YScCu2O4 (P-3m1)

YScCu2O4 was derived from ScCuO2 (P63/mmc) by making a 1 + 1 superlattice of Sc and Y (0001) planes.

VASP relaxed the cell in r2SCAN, with PBE PAW potentials (O, Sc_sv, Cu, Y_sv), a 520 eV cutoff, Gaussian smearing of 0.02 eV. That geometry also served for the hybrid HSE06 (Quantum ESPRESSO) and LDA+U (GPAW; U = 5.0 eV on Cu 3d). A copy was also relaxed with PBEsol (VASP).

Computing times, on virtual CPUs of a shared Intel Xeon server
Method | k-points | One run
r2SCAN (VASP) | 9×9×2 | not given
PBEsol (VASP) | 9×9×2 | not given
LDA+U (GPAW) | 9×9×2 | 4.5 min on 2 CPUs
mBJ (VASP) | 9×9×2 | not given
HSE06 (Quantum ESPRESSO) | 5×5×1 | not given
RS-DDH (VASP) | 5×5×1 | not given
One run is the wall time to compute the 8-atom cell from scratch, at fixed geometry with those k-points, plus any analysis of its bands, orbitals and charges, which differs between methods. One run of RS-DDH (VASP) leaves out the run for its permittivity.

The HSE06 k-mesh misses a band edge, which was reached by a step of 0.22 eV along the r2SCAN bands.

{"space_group": "P-3m1 (No. 164)", "abc_angstrom": [3.384, 3.384, 11.388], "angles": [90, 90, 120], "sites": [["O", "2d", 0.3333, 0.6667, 0.0964], ["O", "2d", 0.3333, 0.6667, 0.4163], ["Y", "1a", 0, 0, 0], ["Sc", "1b", 0, 0, 0.5], ["Cu", "2d", 0.3333, 0.6667, 0.2565]]}

Y has 6 O at 2.24 Å; Sc has 6 O at 2.17 Å.

Band gap (eV): r2SCAN gives 2.72, HSE06 gives 3.94, PBEsol gives 2.48, LDA+U gives 2.83
Formation energy (eV/atom): r2SCAN gives −2.593, PBEsol gives −2.407
Volume per atom (Å³): r2SCAN gives 14.11, PBEsol gives 13.87
Bulk modulus (GPa): PBEsol gives 136
Harmonic-mean electron mass (m_e): PBEsol gives 0.901, LDA+U gives 1.163
Shear modulus (GPa): PBEsol gives 38

In r2SCAN the gap is nearly direct; the valence edge is mainly Cu d.

At 0 K, PBEsol finds it unstable, with imaginary vibration at the zone centre (down to 30i cm⁻¹), though PBEsol in the program Quantum ESPRESSO finds no imaginary vibration at the zone centre.